Relaxed structures: ScCo2Si2

In ScCo2Si2, a fraction x of the Sc atoms was replaced by Hf. Every composition used one cell of 10 atoms with 2 of these sites, and the atoms and the lattice relaxed.

HfScCo4Si4 (Cmmm), relaxed in LDA (Quantum ESPRESSO):
{"group": "Cmmm", "cell": {"a": 5.197, "b": 9.43, "c": 5.197}, "sites": [["Co", "8m", 0.25, 0.25, 0.2485], ["Hf", "2a", 0, 0, 0], ["Sc", "2c", 0, 0.5, 0.5], ["Si", "4i", 0, 0.3775, 0], ["Si", "4j", 0, 0.1233, 0.5]]}
